Computed properties of Ta5NbFe7 (R3m)

Ta5NbFe7 was built from Ta6Fe7 (R-3m) by replacing 16.7% of the Ta by Nb in an ordered pattern.

The geometry is from PBEsol (420 eV cutoff) under symmetry constraints. Values from the machine-learned potential SevenNet-l3i5 follow a separate relaxation.

Computing times, on virtual CPUs of a shared Intel Xeon (Granite Rapids) server
Method | k-points | One run
PBEsol | 8×8×8 | 1.9 min on 12 CPUs
SevenNet-l3i5 | n/a | under 1 s on 1 CPU
One run is the wall time to compute the 13-atom cell from scratch, at fixed geometry with those k-points, plus any analysis of its bands, orbitals and charges, which differs between methods.

The density of states is a broadened average over interpolated bands, and can be 20% or more from the value at the Fermi level itself. The spins were started parallel, and another order may lie lower.

{"space_group": "R3m (No. 160, hexagonal axes)", "abc_angstrom": [4.794, 4.794, 26.489], "angles": [90, 90, 120], "sites": [["Fe", "3a", 0, 0, 0.0002], ["Fe", "9b", 0.3331, 0.1665, 0.259], ["Fe", "9b", 0.334, 0.167, 0.0744], ["Nb", "3a", 0, 0, 0.1654], ["Ta", "3a", 0, 0, 0.8345], ["Ta", "3a", 0, 0, 0.3473], ["Ta", "3a", 0, 0, 0.6525], ["Ta", "3a", 0, 0, 0.4501], ["Ta", "3a", 0, 0, 0.5498]]}

At 0 K, SevenNet-l3i5 finds no imaginary vibration in a supercell of 52 atoms.

Property | PBEsol | SevenNet-l3i5
Formation energy (eV/atom) | −0.232 | −0.242
Spin moment per atom (μB) | 0.61 | n/a
Volume per atom (Å³) | 13.52 | 14.05
Bulk modulus (GPa) | n/a | 212
Density of states within 0.4 eV of E_F (states/eV per atom) | 1.09 | n/a

It has no band gap in PBEsol, and the states at the Fermi level are mainly Fe d and Ta d.